Relaxed structures: Mn2FeNi3

In Mn2FeNi3, every Mn atom was replaced by V, Cr or Co. Each began in the structure of Mn2FeNi3, and the atoms and the lattice relaxed within its symmetry.

Mn2FeNi3 (P4/mmm), spin-polarized, relaxed in LDA (our DFT code) (doubtful):
{"group": "P4/mmm", "cell": {"a": 2.373, "c": 10.709}, "sites": [["Fe", "1a", 0, 0, 0], ["Mn", "2g", 0, 0, 0.333], ["Ni", "1d", 0.5, 0.5, 0.5], ["Ni", "2h", 0.5, 0.5, 0.1685]]}

V2FeNi3 (P4/mmm), spin-polarized, relaxed in LDA (our DFT code):
{"group": "P4/mmm", "cell": {"a": 2.449, "c": 10.803}, "sites": [["Fe", "1a", 0, 0, 0], ["Ni", "1d", 0.5, 0.5, 0.5], ["Ni", "2h", 0.5, 0.5, 0.1608], ["V", "2g", 0, 0, 0.3306]]}

Cr2FeNi3 (P4/mmm), spin-polarized, relaxed in LDA (our DFT code):
{"group": "P4/mmm", "cell": {"a": 2.388, "c": 10.841}, "sites": [["Cr", "2g", 0, 0, 0.3314], ["Fe", "1a", 0, 0, 0], ["Ni", "1d", 0.5, 0.5, 0.5], ["Ni", "2h", 0.5, 0.5, 0.1652]]}

Co2FeNi3 (P4/mmm), spin-polarized, relaxed in LDA (our DFT code):
{"group": "P4/mmm", "cell": {"a": 2.406, "c": 10.51}, "sites": [["Co", "2g", 0, 0, 0.3343], ["Fe", "1a", 0, 0, 0], ["Ni", "1d", 0.5, 0.5, 0.5], ["Ni", "2h", 0.5, 0.5, 0.1691]]}

V2FeNi3 (P4/mmm), held on the lattice of Mn2FeNi3, spin-polarized, relaxed in PBEsol (VASP):
{"group": "P4/mmm", "cell": {"a": 2.434, "c": 10.694}, "sites": [["Fe", "1a", 0, 0, 0], ["Ni", "1d", 0.5, 0.5, 0.5], ["Ni", "2h", 0.5, 0.5, 0.1611], ["V", "2g", 0, 0, 0.3306]]}

V2FeNi3 (P4/mmm), held on the lattice of Mn2FeNi3, spin-polarized, relaxed in LDA (our DFT code):
{"group": "P4/mmm", "cell": {"a": 2.373, "c": 10.712}, "sites": [["Fe", "1a", 0, 0, 0], ["Ni", "1d", 0.5, 0.5, 0.5], ["Ni", "2h", 0.5, 0.5, 0.1604], ["V", "2g", 0, 0, 0.3307]]}
